Relaxed structures: FePtNi6

Biaxial strain was applied to FePtNi6 in the (001) plane. Positive strain is tensile. Indices refer to the conventional cell of the ordered crystal (Pmm2). The atoms and the rest of the lattice relaxed, so that the only stress is the imposed one.

FePtNi6 (Pmm2), spin-polarized, relaxed in PBE (VASP):
{"group": "Pmm2", "cell": {"a": 4.14, "b": 5.117, "c": 4.411}, "sites": [["Fe", "1b", 0, 0.5, 0.834], ["Ni", "1a", 0, 0, 0.8249], ["Ni", "1d", 0.5, 0.5, 0.1688], ["Ni", "2g", 0, 0.2568, 0.3383], ["Ni", "2h", 0.5, 0.2557, 0.6652], ["Pt", "1c", 0.5, 0, 0.1652]]}

FePtNi6 (Pmm2), -0.5% biaxial strain in the (001) plane, spin-polarized, relaxed in PBE (VASP):
{"group": "Pmm2", "cell": {"a": 4.119, "b": 5.092, "c": 4.432}, "sites": [["Fe", "1b", 0, 0.5, 0.8353], ["Ni", "1a", 0, 0, 0.8249], ["Ni", "1d", 0.5, 0.5, 0.1677], ["Ni", "2g", 0, 0.2569, 0.3398], ["Ni", "2h", 0.5, 0.2552, 0.6643], ["Pt", "1c", 0.5, 0, 0.164]]}

FePtNi6 (Pmm2), -1% biaxial strain in the (001) plane, spin-polarized, relaxed in PBE (VASP):
{"group": "Pmm2", "cell": {"a": 4.098, "b": 5.066, "c": 4.454}, "sites": [["Fe", "1b", 0, 0.5, 0.8366], ["Ni", "1a", 0, 0, 0.8248], ["Ni", "1d", 0.5, 0.5, 0.1665], ["Ni", "2g", 0, 0.257, 0.3413], ["Ni", "2h", 0.5, 0.2547, 0.6633], ["Pt", "1c", 0.5, 0, 0.1628]]}

FePtNi6 (Pmm2), -1.5% biaxial strain in the (001) plane, spin-polarized, relaxed in PBE (VASP):
{"group": "Pmm2", "cell": {"a": 4.078, "b": 5.04, "c": 4.476}, "sites": [["Fe", "1b", 0, 0.5, 0.838], ["Ni", "1a", 0, 0, 0.8246], ["Ni", "1d", 0.5, 0.5, 0.1655], ["Ni", "2g", 0, 0.257, 0.3428], ["Ni", "2h", 0.5, 0.2543, 0.6624], ["Pt", "1c", 0.5, 0, 0.1616]]}

FePtNi6 (Pmm2), -1.5% biaxial strain in the (001) plane, other dimensions held, spin-polarized, relaxed in PBE (VASP):
{"group": "Pmm2", "cell": {"a": 4.078, "b": 5.04, "c": 4.411}, "sites": [["Fe", "1b", 0, 0.5, 0.8367], ["Ni", "1a", 0, 0, 0.8241], ["Ni", "1d", 0.5, 0.5, 0.1668], ["Ni", "2g", 0, 0.2571, 0.3408], ["Ni", "2h", 0.5, 0.2552, 0.6637], ["Pt", "1c", 0.5, 0, 0.1633]]}
